Crystal record: Sc5SnSe4 (I4/m)

This crystal was derived from Sc5GeSe4 (I4/m) by replacing Ge by Sn.

Method
We optimised the atoms and lattice with plane-wave r2SCAN in VASP, keeping the symmetry. We then ran the hybrid HSE06 (VASP) on the result. For comparison we relaxed it with PBEsol (VASP) and the machine-learned potential SevenNet-l3i5.

Computing times, on virtual CPUs of a shared Intel Xeon server
Method | k-points | One run
r2SCAN (VASP) | 7×7×7 | not given
r2SCAN (GPAW) | 7×7×7 | 36 min on 8 CPUs
PBEsol (VASP) | 7×7×7 | not given
HSE06 (VASP) | 6×6×6 | not given
SevenNet-l3i5 | n/a | under 1 s on 1 CPU
One run is the wall time to compute the 10-atom cell from scratch, at fixed geometry with those k-points, plus any analysis of its bands, orbitals and charges, which differs between methods. HSE06 (VASP) takes its exact exchange from every second k-point along each axis.

HSE06 tends to make a metal's bands too wide and its moments too large, so a GGA is often nearer to measurement. The density of states is a broadened average over interpolated bands, and can be 20% or more from the value at the Fermi level itself.

Structure
The crystal is tetragonal (I4/m). Its primitive cell in extended XYZ format, in Å:
10
Lattice="-4.396 4.396 2.7865 4.396 -4.396 2.7865 4.396 4.396 -2.7865" pbc="T T T"
Sc 0 0 0
Sc 3.514 1.714 0
Sc 0.882 2.682 2.786
Sc 1.714 5.278 0
Sc 2.682 -0.882 2.786
Sn 0 0 2.786
Se 6.147 0.895 0
Se -1.751 3.501 2.786
Se 0.895 2.645 0
Se 3.501 1.751 2.786

Stability
At 0 K, SevenNet-l3i5 finds no imaginary vibration in a supercell of 80 atoms.

Properties
Property | r2SCAN | HSE06 | PBEsol | SevenNet-l3i5
Formation energy (eV/atom) | −1.593 | n/a | −1.463 | −1.446
Volume per atom (Å³) | 21.54 | n/a | 20.69 | 21.60
Bulk modulus (GPa) | n/a | n/a | n/a | 84
Density of states at E_F (states/eV per atom) | 0.50 | 0.40 | 0.49 | n/a

It has no band gap in r2SCAN, and the states at the Fermi level are mainly Sc d. It has none in HSE06 either. VdW-DF2 in the program VASP disagrees on the volume per atom, giving 23.35 Å³.